Relaxed structures: Am

One point defect at a time was put into pure Am: Am vacancy; C interstitial. The perfect cell has 32 atoms. In each cell the atoms and the lattice relaxed.

Am (I4/mmm), spin-polarized, relaxed in PBEsol:
{"group": "I4/mmm", "cell": {"a": 3.404, "c": 4.234}, "sites": [["Am", "2a", 0, 0, 0]]}

A neutral Am vacancy in Am (I4/mmm), 32-atom cell, spin-polarized, relaxed in PBEsol:
{"group": "I4/mmm", "cell": {"a": 9.717, "c": 16.068}, "sites": [["Am", "2b", 0, 0, 0.5], ["Am", "4c", 0, 0.5, 0], ["Am", "4d", 0, 0.5, 0.25], ["Am", "4e", 0, 0, 0.2484], ["Am", "8f", 0.25, 0.25, 0.25], ["Am", "8h", 0.2403, 0.2403, 0.5], ["Am", "16n", 0, 0.2398, 0.1138], ["Am", "16n", 0, 0.2498, 0.3733]]}

A neutral C interstitial in Am (I4/mmm), 32-atom cell, spin-polarized, relaxed in PBEsol:
{"group": "Fmm2", "cell": {"a": 13.576, "b": 17.453, "c": 13.574}, "sites": [["Am", "8c", 0, 0.1249, 0.251], ["Am", "8c", 0, 0.1256, 0.4991], ["Am", "8c", 0, 0.1257, 0.0029], ["Am", "8c", 0, 0.1341, 0.7511], ["Am", "8d", 0.1232, 0, 0.1276], ["Am", "8d", 0.1232, 0, 0.374], ["Am", "8d", 0.1261, 0, 0.8768], ["Am", "8d", 0.1262, 0, 0.6248], ["Am", "16e", 0.1261, 0.2496, 0.877], ["Am", "16e", 0.1261, 0.2495, 0.6247], ["Am", "16e", 0.248, 0.1259, 0.2509], ["Am", "16e", 0.25, 0.125, 0.0009], ["C", "4a", 0, 0, 0.7507]]}
